Relaxed structures: Mo4S2Se3Te3

In Mo4S2Se3Te3, every Mo atom was replaced by Ti, Zr or W. Each began in the structure of Mo4S2Se3Te3, and the atoms and the lattice relaxed within its symmetry.

Ti4S2Se3Te3 (P3m1), relaxed in r2SCAN+rVV10:
{"group": "P3m1", "cell": {"a": 3.536, "c": 26.166}, "sites": [["S", "1a", 0, 0, 0.318], ["S", "1a", 0, 0, 0.9279], ["Se", "1a", 0, 0, 0.8122], ["Se", "1b", "1/3", "2/3", 0.5701], ["Se", "1b", "1/3", "2/3", 0.6914], ["Te", "1a", 0, 0, 0.4413], ["Te", "1b", "1/3", "2/3", 0.0517], ["Te", "1b", "1/3", "2/3", 0.192], ["Ti", "1a", 0, 0, 0.1218], ["Ti", "1a", 0, 0, 0.6309], ["Ti", "1b", "1/3", "2/3", 0.3676], ["Ti", "1b", "1/3", "2/3", 0.8749]]}

Ti4S2Se3Te3 (P3m1), relaxed in rVV10:
{"group": "P3m1", "cell": {"a": 3.58, "c": 25.936}, "sites": [["S", "1a", 0, 0, 0.3179], ["S", "1a", 0, 0, 0.9278], ["Se", "1a", 0, 0, 0.81], ["Se", "1b", "1/3", "2/3", 0.5692], ["Se", "1b", "1/3", "2/3", 0.6931], ["Te", "1a", 0, 0, 0.4436], ["Te", "1b", "1/3", "2/3", 0.0497], ["Te", "1b", "1/3", "2/3", 0.1937], ["Ti", "1a", 0, 0, 0.1216], ["Ti", "1a", 0, 0, 0.6313], ["Ti", "1b", "1/3", "2/3", 0.3678], ["Ti", "1b", "1/3", "2/3", 0.8745]]}

Zr4S2Se3Te3 (P3m1), relaxed in r2SCAN+rVV10:
{"group": "P3m1", "cell": {"a": 3.742, "c": 26.638}, "sites": [["S", "1a", 0, 0, 0.3158], ["S", "1a", 0, 0, 0.9302], ["Se", "1a", 0, 0, 0.811], ["Se", "1b", "1/3", "2/3", 0.5678], ["Se", "1b", "1/3", "2/3", 0.6926], ["Te", "1a", 0, 0, 0.4426], ["Te", "1b", "1/3", "2/3", 0.0508], ["Te", "1b", "1/3", "2/3", 0.1938], ["Zr", "1a", 0, 0, 0.1222], ["Zr", "1a", 0, 0, 0.6303], ["Zr", "1b", "1/3", "2/3", 0.3678], ["Zr", "1b", "1/3", "2/3", 0.875]]}

Zr4S2Se3Te3 (P3m1), relaxed in rVV10:
{"group": "P3m1", "cell": {"a": 3.781, "c": 26.285}, "sites": [["S", "1a", 0, 0, 0.3146], ["S", "1a", 0, 0, 0.9311], ["Se", "1a", 0, 0, 0.8091], ["Se", "1b", "1/3", "2/3", 0.5664], ["Se", "1b", "1/3", "2/3", 0.6944], ["Te", "1a", 0, 0, 0.4444], ["Te", "1b", "1/3", "2/3", 0.0487], ["Te", "1b", "1/3", "2/3", 0.1958], ["Zr", "1a", 0, 0, 0.1222], ["Zr", "1a", 0, 0, 0.6306], ["Zr", "1b", "1/3", "2/3", 0.3674], ["Zr", "1b", "1/3", "2/3", 0.8751]]}

W4S2Se3Te3 (P3m1), relaxed in rVV10:
{"group": "P3m1", "cell": {"a": 3.401, "c": 26.867}, "sites": [["S", "1a", 0, 0, 0.3149], ["S", "1a", 0, 0, 0.9301], ["Se", "1a", 0, 0, 0.811], ["Se", "1b", "1/3", "2/3", 0.5674], ["Se", "1b", "1/3", "2/3", 0.6923], ["Te", "1a", 0, 0, 0.4423], ["Te", "1b", "1/3", "2/3", 0.0514], ["Te", "1b", "1/3", "2/3", 0.1938], ["W", "1a", 0, 0, 0.1226], ["W", "1a", 0, 0, 0.6298], ["W", "1b", "1/3", "2/3", 0.3704], ["W", "1b", "1/3", "2/3", 0.8739]]}

Ti4S2Se3Te3 (P3m1), held on the lattice of Mo4S2Se3Te3, relaxed in r2SCAN+rVV10:
{"group": "P3m1", "cell": {"a": 3.354, "c": 26.694}, "sites": [["S", "1a", 0, 0, 0.3164], ["S", "1a", 0, 0, 0.9288], ["Se", "1a", 0, 0, 0.812], ["Se", "1b", "1/3", "2/3", 0.5697], ["Se", "1b", "1/3", "2/3", 0.692], ["Te", "1a", 0, 0, 0.4426], ["Te", "1b", "1/3", "2/3", 0.0491], ["Te", "1b", "1/3", "2/3", 0.1943], ["Ti", "1a", 0, 0, 0.1215], ["Ti", "1a", 0, 0, 0.6311], ["Ti", "1b", "1/3", "2/3", 0.368], ["Ti", "1b", "1/3", "2/3", 0.8745]]}

Ti4S2Se3Te3 (P3m1), held on the lattice of Mo4S2Se3Te3, relaxed in rVV10:
{"group": "P3m1", "cell": {"a": 3.406, "c": 26.752}, "sites": [["S", "1a", 0, 0, 0.3162], ["S", "1a", 0, 0, 0.9287], ["Se", "1a", 0, 0, 0.811], ["Se", "1b", "1/3", "2/3", 0.5693], ["Se", "1b", "1/3", "2/3", 0.693], ["Te", "1a", 0, 0, 0.4439], ["Te", "1b", "1/3", "2/3", 0.0476], ["Te", "1b", "1/3", "2/3", 0.1954], ["Ti", "1a", 0, 0, 0.1212], ["Ti", "1a", 0, 0, 0.6314], ["Ti", "1b", "1/3", "2/3", 0.3678], ["Ti", "1b", "1/3", "2/3", 0.8745]]}
